Relaxed structures: Ru

The outermost plane of Ru on both faces of a (0001) film of Ru was replaced by Fe, Ni or Pt. The film has 4 atoms in its cell. They relaxed, at the in-plane lattice that an earlier step gave it.

A (0001) film of Ru, about 9 Å thick, with Fe for the outermost Ru, spin-polarized, relaxed in PBE (VASP):
4
Lattice="2.7211 0 0 -1.3606 2.3566 0 0 0 19.3146" pbc="T T F"
Fe 1.361 0.786 6.561
Ru 0 1.571 8.603
Ru 1.361 0.786 10.712
Fe 0 1.571 12.753

A (0001) film of Ru, about 9 Å thick, with Ni for the outermost Ru, relaxed in PBE (VASP):
4
Lattice="2.7211 0 0 -1.3606 2.3566 0 0 0 19.3146" pbc="T T F"
Ni 1.361 0.786 6.641
Ru 0 1.571 8.628
Ru 1.361 0.786 10.686
Ni 0 1.571 12.674

A (0001) film of Ru, about 9 Å thick, with Pt for the outermost Ru, relaxed in PBE (VASP):
4
Lattice="2.7211 0 0 -1.3606 2.3566 0 0 0 19.3146" pbc="T T F"
Pt 1.361 0.786 6.341
Ru 0 1.571 8.656
Ru 1.361 0.786 10.659
Pt 0 1.571 12.974
